Relaxed structures: ZrGeSi

In ZrGeSi, a fraction x of the Zr atoms was replaced by Hf. Every composition used one cell of 12 atoms with 4 of these sites, and the atoms and the lattice relaxed.

HfZrGe2Si2 (F222), relaxed in PBEsol (VASP):
{"group": "F222", "cell": {"a": 5.105, "b": 8.711, "c": 9.005}, "sites": [["Ge", "8i", 0.25, 0.091, 0.25], ["Hf", "4d", 0.25, 0.25, 0.75], ["Si", "8f", 0, 0.1582, 0], ["Zr", "4b", 0, 0, 0.5]]}
